Relaxed structures: Ta2Si

In Ta2Si, one Si atom in 8 was replaced by Nb, Rh or Re. All runs used one cell of 24 atoms, in which the atoms and the lattice relaxed.

Nb substituting for Si in Ta2Si (I4/mcm), 1 in 8, relaxed in r2SCAN:
{"group": "I422", "cell": {"a": 8.787, "c": 10.203}, "sites": [["Nb", "2a", 0, 0, 0], ["Si", "2b", 0, 0, 0.5], ["Si", "4c", 0, 0.5, 0], ["Si", "4d", 0, 0.5, 0.25], ["Si", "4e", 0, 0, 0.2547], ["Ta", "16k", 0.0889, 0.2532, 0.8702], ["Ta", "16k", 0.0895, 0.2511, 0.3779]]}

Nb substituting for Si in Ta2Si (I4/mcm), 1 in 8, relaxed in PBEsol:
{"group": "I422", "cell": {"a": 8.738, "c": 10.168}, "sites": [["Nb", "2a", 0, 0, 0], ["Si", "2b", 0, 0, 0.5], ["Si", "4c", 0, 0.5, 0], ["Si", "4d", 0, 0.5, 0.25], ["Si", "4e", 0, 0, 0.2546], ["Ta", "16k", 0.0891, 0.2527, 0.8703], ["Ta", "16k", 0.0902, 0.2512, 0.3779]]}

Nb substituting for Si in Ta2Si (I4/mcm), 1 in 8, relaxed in r2SCAN+SOC:
{"group": "I422", "cell": {"a": 8.785, "c": 10.198}, "sites": [["Nb", "2a", 0, 0, 0], ["Si", "2b", 0, 0, 0.5], ["Si", "4c", 0, 0.5, 0], ["Si", "4d", 0, 0.5, 0.25], ["Si", "4e", 0, 0, 0.2548], ["Ta", "16k", 0.0886, 0.2532, 0.87], ["Ta", "16k", 0.0897, 0.2513, 0.3781]]}

Nb substituting for Si in Ta2Si (I4/mcm), 1 in 8, relaxed in HSE06:
{"group": "I422", "cell": {"a": 8.793, "c": 10.199}, "sites": [["Nb", "2a", 0, 0, 0], ["Si", "2b", 0, 0, 0.5], ["Si", "4c", 0, 0.5, 0], ["Si", "4d", 0, 0.5, 0.25], ["Si", "4e", 0, 0, 0.2533], ["Ta", "16k", 0.0881, 0.2507, 0.3776], ["Ta", "16k", 0.0889, 0.2531, 0.8709]]}

Rh substituting for Si in Ta2Si (I4/mcm), 1 in 8, relaxed in r2SCAN:
{"group": "I422", "cell": {"a": 8.777, "c": 10.074}, "sites": [["Rh", "2a", 0, 0, 0], ["Si", "2b", 0, 0, 0.5], ["Si", "4c", 0, 0.5, 0], ["Si", "4d", 0, 0.5, 0.25], ["Si", "4e", 0, 0, 0.2452], ["Ta", "16k", 0.0868, 0.2497, 0.3738], ["Ta", "16k", 0.0908, 0.2515, 0.875]]}

Rh substituting for Si in Ta2Si (I4/mcm), 1 in 8, relaxed in PBEsol:
{"group": "I422", "cell": {"a": 8.734, "c": 10.042}, "sites": [["Rh", "2a", 0, 0, 0], ["Si", "2b", 0, 0, 0.5], ["Si", "4c", 0, 0.5, 0], ["Si", "4d", 0, 0.5, 0.25], ["Si", "4e", 0, 0, 0.2451], ["Ta", "16k", 0.087, 0.2497, 0.3736], ["Ta", "16k", 0.0914, 0.2515, 0.8751]]}

Rh substituting for Si in Ta2Si (I4/mcm), 1 in 8, relaxed in r2SCAN+SOC:
{"group": "I422", "cell": {"a": 8.775, "c": 10.071}, "sites": [["Rh", "2a", 0, 0, 0], ["Si", "2b", 0, 0, 0.5], ["Si", "4c", 0, 0.5, 0], ["Si", "4d", 0, 0.5, 0.25], ["Si", "4e", 0, 0, 0.2452], ["Ta", "16k", 0.0869, 0.2498, 0.3738], ["Ta", "16k", 0.0907, 0.2517, 0.875]]}

Rh substituting for Si in Ta2Si (I4/mcm), 1 in 8, relaxed in HSE06:
{"group": "I422", "cell": {"a": 8.779, "c": 10.06}, "sites": [["Rh", "2a", 0, 0, 0], ["Si", "2b", 0, 0, 0.5], ["Si", "4c", 0, 0.5, 0], ["Si", "4d", 0, 0.5, 0.25], ["Si", "4e", 0, 0, 0.2443], ["Ta", "16k", 0.0864, 0.2493, 0.3735], ["Ta", "16k", 0.0905, 0.2509, 0.8753]]}

Re substituting for Si in Ta2Si (I4/mcm), 1 in 8, relaxed in r2SCAN:
{"group": "I422", "cell": {"a": 8.786, "c": 10.132}, "sites": [["Re", "2a", 0, 0, 0], ["Si", "2b", 0, 0, 0.5], ["Si", "4c", 0, 0.5, 0], ["Si", "4d", 0, 0.5, 0.25], ["Si", "4e", 0, 0, 0.2503], ["Ta", "16k", 0.0882, 0.2494, 0.3757], ["Ta", "16k", 0.0894, 0.2496, 0.8733]]}

Re substituting for Si in Ta2Si (I4/mcm), 1 in 8, relaxed in PBEsol:
{"group": "I422", "cell": {"a": 8.741, "c": 10.101}, "sites": [["Re", "2a", 0, 0, 0], ["Si", "2b", 0, 0, 0.5], ["Si", "4c", 0, 0.5, 0], ["Si", "4d", 0, 0.5, 0.25], ["Si", "4e", 0, 0, 0.2501], ["Ta", "16k", 0.0884, 0.2495, 0.3755], ["Ta", "16k", 0.09, 0.2498, 0.8733]]}

Re substituting for Si in Ta2Si (I4/mcm), 1 in 8, relaxed in r2SCAN+SOC:
{"group": "I422", "cell": {"a": 8.785, "c": 10.129}, "sites": [["Re", "2a", 0, 0, 0], ["Si", "2b", 0, 0, 0.5], ["Si", "4c", 0, 0.5, 0], ["Si", "4d", 0, 0.5, 0.25], ["Si", "4e", 0, 0, 0.25], ["Ta", "16k", 0.088, 0.2497, 0.3757], ["Ta", "16k", 0.0894, 0.2501, 0.8734]]}

Re substituting for Si in Ta2Si (I4/mcm), 1 in 8, relaxed in HSE06:
{"group": "I422", "cell": {"a": 8.784, "c": 10.135}, "sites": [["Re", "2a", 0, 0, 0], ["Si", "2b", 0, 0, 0.5], ["Si", "4c", 0, 0.5, 0], ["Si", "4d", 0, 0.5, 0.25], ["Si", "4e", 0, 0, 0.2495], ["Ta", "16k", 0.0876, 0.249, 0.3754], ["Ta", "16k", 0.0891, 0.2491, 0.8736]]}
